Relaxed structures: AlSr2NbO6

The Al and Nb atoms of AlSr2NbO6 were arranged in different patterns on the sites that they share. All patterns used one cell of 20 atoms with 4 of these sites, and the atoms and the lattice relaxed.

AlSr2NbO6 (P4/mmm), P4/mmm order with 33% unlike pairs, relaxed in r2SCAN (VASP):
{"group": "P4/mmm", "cell": {"a": 3.932, "c": 7.792}, "sites": [["Al", "1a", 0, 0, 0], ["Nb", "1b", 0, 0, 0.5], ["O", "2e", 0, 0.5, 0.5], ["O", "2f", 0, 0.5, 0], ["O", "2g", 0, 0, 0.2491], ["Sr", "2h", 0.5, 0.5, 0.2178]]}

AlSr2NbO6 (I4/mmm), P4/mmm order with 100% unlike pairs, relaxed in r2SCAN (VASP):
{"group": "I4/mmm", "cell": {"a": 5.508, "c": 7.789}, "sites": [["Al", "2a", 0, 0, 0], ["Nb", "2b", 0, 0, 0.5], ["O", "4e", 0, 0, 0.2454], ["O", "8h", 0.2455, 0.2455, 0], ["Sr", "4d", 0, 0.5, 0.25]]}

AlSr2NbO6 (started in I4/mmm), P4/mmm order with 100% unlike pairs, relaxed in PBEsol (VASP):
{"group": "Fm-3m", "cell": {"a": 7.769}, "sites": [["Al", "4b", 0, 0, 0.5], ["Nb", "4a", 0, 0, 0], ["O", "24e", 0, 0, 0.2544], ["Sr", "8c", 0.25, 0.25, 0.25]]}

AlSr2NbO6 (P4/mmm), P4/mmm order with 67% unlike pairs, relaxed in r2SCAN (VASP):
{"group": "P4/mmm", "cell": {"a": 5.482, "c": 3.97}, "sites": [["Al", "1a", 0, 0, 0], ["Nb", "1c", 0.5, 0.5, 0], ["O", "1b", 0, 0, 0.5], ["O", "1d", 0.5, 0.5, 0.5], ["O", "4j", 0.2474, 0.2474, 0], ["Sr", "2e", 0, 0.5, 0.5]]}
